Hexagonal Zr2NCl from first principles

This crystal was modelled from Ti2NCl (P-6m2; itself made from TiS by substitution) by replacing Ti by Zr.

Method
PBE: plane-wave DFT (VASP), gave the structure
PET-OMat-S: machine-learned potential, relaxed for itself

Computing times, on virtual CPUs of a shared server
Method | k-points | One run
PBE (VASP) | 14×14×6 | 2.1 min on 1 CPU
r2SCAN (VASP) | 14×14×6 | 3.3 min on 1 CPU
PET-OMat-S | n/a | under 1 s on 1 CPU
One run is the wall time to compute the 4-atom cell from scratch, at fixed geometry with those k-points, plus any analysis of its bands, orbitals and charges, which differs between methods.

The density of states is a broadened average over interpolated bands, and can be 20% or more from the value at the Fermi level itself. The Fermi velocity is from interpolated bands, which at times puts it 10 to 20% too low.

Structure
The crystal is hexagonal (P-6m2). Its primitive cell in JSON:
{"lattice_angstrom": [[3.1489, 0.0, 0.0], [-1.5745, 2.727, 0.0], [0.0, 0.0, 7.085]], "species": ["N", "Cl", "Zr", "Zr"], "fractional": [[0.3333, 0.6667, 0.5], [0.0, 0.0, 0.0], [0.6667, 0.3333, 0.7068], [0.6667, 0.3333, 0.2932]]}

Stability
At 0 K, PET-OMat-S finds no imaginary vibration in a supercell of 64 atoms.

Properties
Property | PBE | PET-OMat-S
Formation energy (eV/atom) | −1.091 | −1.193
Volume per atom (Å³) | 15.21 | 15.35
Bulk modulus (GPa) | n/a | 114
Density of states at E_F (states/eV per atom) | 0.37 | n/a
Mean Fermi velocity (10⁵ m/s) | 4.0 | n/a

It has no band gap in PBE, and the states at the Fermi level are mainly Zr d.